Relaxed structures: TiCuSb

Films of TiCuSb with (001) faces were cut to different thicknesses. Each has the bulk's composition, and bare surfaces. Indices refer to the conventional cell of the ordered crystal (I4/mmm). The in-plane lattice was held at the bulk's, and all atoms relaxed.

TiCuSb (I4/mmm), relaxed in vdW-DF2 (VASP):
{"group": "I4/mmm", "cell": {"a": 4.063, "c": 14.028}, "sites": [["Cu", "4c", 0, 0.5, 0], ["Sb", "4e", 0, 0, 0.353], ["Ti", "4e", 0, 0, 0.1506]]}

The (001) surface of TiCuSb (I4/mmm), 6.7 Å film, relaxed in r2SCAN (our DFT code):
6
Lattice="3.9181 0 0 0 3.9181 0 0 0 17.2342" pbc="T T F"
Sb 0 0 6.485
Ti 1.959 1.959 6.763
Cu 1.959 0 8.617
Cu 0 1.959 8.617
Ti 1.959 1.959 10.471
Sb 0 0 10.749

The (001) surface of TiCuSb (I4/mmm), 6.7 Å film, relaxed in PBEsol (our DFT code):
6
Lattice="3.8818 0 0 0 3.8818 0 0 0 17.2342" pbc="T T F"
Sb 0 0 6.517
Ti 1.941 1.941 6.751
Cu 1.941 0 8.617
Cu 0 1.941 8.617
Ti 1.941 1.941 10.484
Sb 0 0 10.717

The (001) surface of TiCuSb (I4/mmm), 6.7 Å film, relaxed in vdW-DF2 (VASP):
6
Lattice="4.0643 0 0 0 4.0643 0 0 0 17.2342" pbc="T T F"
Sb 0 0 6.265
Ti 2.032 2.032 6.735
Cu 2.032 0 8.617
Cu 0 2.032 8.617
Ti 2.032 2.032 10.499
Sb 0 0 10.969

The (001) surface of TiCuSb (I4/mmm), 13.4 Å film, relaxed in vdW-DF2 (VASP):
12
Lattice="4.0643 0 0 0 4.0643 0 0 0 23.9227" pbc="T T F"
Sb 0 0 6.092
Ti 2.032 2.032 6.557
Cu 2.032 0 8.44
Cu 0 2.032 8.44
Sb 0 0 10.507
Ti 2.032 2.032 10.548
Ti 0 0 13.374
Sb 2.032 2.032 13.415
Cu 2.032 0 15.483
Cu 0 2.032 15.483
Ti 0 0 17.366
Sb 2.032 2.032 17.83

The (001) surface of TiCuSb (I4/mmm), 20.1 Å film, relaxed in r2SCAN (our DFT code):
18
Lattice="3.9181 0 0 0 3.9181 0 0 0 30.6113" pbc="T T F"
Sb 0 0 6.413
Ti 1.959 1.959 6.719
Cu 1.959 0 8.583
Cu 0 1.959 8.583
Sb 0 0 10.439
Ti 1.959 1.959 10.681
Ti 0 0 13.188
Sb 1.959 1.959 13.416
Cu 1.959 0 15.306
Cu 0 1.959 15.306
Sb 1.959 1.959 17.195
Ti 0 0 17.423
Ti 1.959 1.959 19.93
Sb 0 0 20.172
Cu 1.959 0 22.029
Cu 0 1.959 22.029
Ti 1.959 1.959 23.892
Sb 0 0 24.199

The (001) surface of TiCuSb (I4/mmm), 20.1 Å film, relaxed in PBEsol (our DFT code):
18
Lattice="3.8818 0 0 0 3.8818 0 0 0 30.6113" pbc="T T F"
Sb 0 0 6.482
Ti 1.941 1.941 6.769
Cu 1.941 0 8.628
Cu 0 1.941 8.628
Sb 0 0 10.468
Ti 1.941 1.941 10.727
Ti 0 0 13.192
Sb 1.941 1.941 13.438
Cu 1.941 0 15.306
Cu 0 1.941 15.306
Sb 1.941 1.941 17.173
Ti 0 0 17.419
Ti 1.941 1.941 19.884
Sb 0 0 20.143
Cu 1.941 0 21.983
Cu 0 1.941 21.983
Ti 1.941 1.941 23.843
Sb 0 0 24.129

The (001) surface of TiCuSb (I4/mmm), 20.1 Å film, relaxed in vdW-DF2 (VASP):
18
Lattice="4.0643 0 0 0 4.0643 0 0 0 30.6113" pbc="T T F"
Sb 0 0 5.932
Ti 2.032 2.032 6.393
Cu 2.032 0 8.281
Cu 0 2.032 8.281
Sb 0 0 10.336
Ti 2.032 2.032 10.396
Ti 0 0 13.2
Sb 2.032 2.032 13.237
Cu 2.032 0 15.306
Cu 0 2.032 15.306
Ti 0 0 17.411
Sb 2.032 2.032 17.374
Ti 2.032 2.032 20.216
Sb 0 0 20.275
Cu 2.032 0 22.331
Cu 0 2.032 22.331
Ti 2.032 2.032 24.218
Sb 0 0 24.68
